Crystal record: MgCdY6Sn4 (P4/mmm)

MgCdY6Sn4 was built from MgY3Ga2 (P4/mmm) by replacing Ga by Al, then making a 1 + 1 superlattice of Mg and Cd (001) planes, then replacing Al by Sn.

How was it computed?
Our DFT code relaxed the cell in PBEsol, with our DFT code's soft PAW datasets, plane waves to 420 eV, Gaussian smearing of 0.1 eV. That geometry also served for MS-PBEl (VASP). A copy was also relaxed with the hybrid HSE06 (our DFT code) and the machine-learned potential MACE-MPA-0.

Computing times, on virtual CPUs of a shared AMD EPYC server
Method | k-points | One run
PBEsol (our DFT code) | 9×9×2 | 81 s on 1 CPU
MS-PBEl (VASP) | 9×9×2 | not given
r2SCAN (our DFT code) | 9×9×2 | 95 s on 1 CPU
HSE06 (our DFT code) | 9×9×2 | 3.1 min on 12 CPUs
HSE12 (our DFT code) | 9×9×2 | 4.7 min on 12 CPUs
MACE-MPA-0 | n/a | under 1 s on 1 CPU
One run is the wall time to compute the 12-atom cell from scratch, at fixed geometry with those k-points, plus any analysis of its bands, orbitals and charges, which differs between methods.

PBEsol: This metal's phonons change too much with the k-mesh or smearing to give. HSE06 tends to make a metal's bands too wide and its moments too large, so a GGA is often nearer to measurement. MS-PBEl is a meta-GGA “made simple”, meant for molecules on metals. The density of states is a broadened average over interpolated bands, and can be 20% or more from the value at the Fermi level itself.

Where are the atoms?
The crystal is tetragonal, P4/mmm (No. 123), with a = 3.746 Å, c = 21.972 Å. Its sites are Cd 1c (1/2, 1/2, 0); Mg 1d (1/2, 1/2, 1/2); Sn 2h (1/2, 1/2, 0.1632), 2h (1/2, 1/2, 0.3369); Y 2g (0, 0, 1/4), 2g (0, 0, 0.0812), 2g (0, 0, 0.4177).

What is known of its stability?
At 0 K, PBEsol finds it unstable against strain.

What does the calculation predict?
Formation energy (eV/atom): PBEsol gives −0.566, HSE06 gives −0.567, MACE-MPA-0 gives −0.517
Volume per atom (Å³): PBEsol gives 25.69, HSE06 gives 26.77, MACE-MPA-0 gives 27.20
Density of states within 0.4 eV of E_F (states/eV per atom): PBEsol gives 0.80, HSE06 gives 0.59, MS-PBEl gives 0.73

It has no band gap in PBEsol, and the states at the Fermi level are mainly Y d. It has none in HSE06 or HSE12 either.